Relaxed structures: MnAs

In MnAs, every Mn atom was replaced by Ti, Cr, Fe or Ni. Each began in the structure of MnAs, and the atoms and the lattice relaxed within its symmetry.

MnAs (P63/mmc), spin-polarized, unstable to distortion according to a learned potential, relaxed in PBE (VASP):
{"group": "P6_3/mmc", "cell": {"a": 3.668, "c": 5.504}, "sites": [["As", "2c", "1/3", "2/3", 0.25], ["Mn", "2a", 0, 0, 0]]}

FeAs (P63/mmc), spin-polarized, not the ground state, unstable to distortion according to a learned potential, relaxed in PBE (VASP):
{"group": "P6_3/mmc", "cell": {"a": 3.653, "c": 4.893}, "sites": [["As", "2c", "1/3", "2/3", 0.25], ["Fe", "2a", 0, 0, 0]]}

NiAs (P63/mmc), held on the lattice of MnAs, spin-polarized, relaxed in PBE (VASP):
{"group": "P6_3/mmc", "cell": {"a": 3.668, "c": 5.504}, "sites": [["As", "2c", "1/3", "2/3", 0.25], ["Ni", "2a", 0, 0, 0]]}
